Computed properties of NpSbSe (P4/nmm)

This crystal was modelled from NpSbTe (P4/nmm) by replacing Te by Se.

PBEsol: plane-wave DFT (our DFT code), gave the structure
HSE06: hybrid DFT (VASP), at the PBEsol geometry

Computing times, on virtual CPUs of a shared AMD EPYC server
Method | k-points | One run
PBEsol (our DFT code) | 8×8×4 | 2.7 min on 1 CPU
r2SCAN (our DFT code) | 8×8×4 | 1.9 min on 1 CPU
MVS (VASP) | 8×8×4 | not given
HSE06 (VASP) | 8×8×4 | not given
HSE06 (our DFT code) | 7×7×3 | 3 min on 6 CPUs
One run is the wall time to compute the 6-atom cell from scratch, at fixed geometry with those k-points, plus any analysis of its bands, orbitals and charges, which differs between methods. HSE06 (VASP) takes its exact exchange from every second k-point along each axis.

In compounds of U, Np and Pu the orbital moment opposes the spin and is usually the larger, so a spin moment doesn't compare with a measured moment. Several 5f metals to which DFT gives moments, such as δ-Pu and UAl2, really have no magnetic order. Spin-orbit coupling is strong in a 5f shell, and a method leaves it out unless its name or settings say otherwise. PBEsol: Without a Hubbard U, the 5f levels lie too near the Fermi level, and PBEsol's volumes for magnetic 5f compounds are typically 4 to 5% below the measured ones. HSE06: A partly filled 5f shell can settle in one of several states, which need not be the lowest, nor the same in every cell. HSE06 tends to make a metal's bands too wide and its moments too large, so a GGA is often nearer to measurement. Bulk NpSbSe was computed with parallel spins. At its relaxed geometry under PBEsol, the lower of two antiparallel starts ends about 65 meV per magnetic atom higher, and no other order was tried.

Property | PBEsol | HSE06
Formation energy (eV/atom) | −0.705 | n/a
Spin moment per atom (μB) | 1.27 | 1.33
Volume per atom (Å³) | 23.69 | n/a
Bulk modulus (GPa) | 79 | n/a

It has no band gap in PBEsol, and the states at the Fermi level are mainly Np f. It has none in HSE06 either. r2SCAN in our DFT code disagrees on the formation energy, giving −1.380 eV/atom. MVS in the program VASP disagrees on the spin moment per atom, giving 0.64 μB. r2SCAN-L in the program VASP has no result, as it failed a test of convergence.

At 0 K, PBEsol finds no imaginary vibration at the zone centre.

The crystal is tetragonal, P4/nmm (No. 129, origin choice 1), with a = 4.105 Å, c = 8.439 Å. Its sites are Sb 2a (0, 0, 0); Se 2c (0, 1/2, 0.361); Np 2c (1/2, 0, 0.298).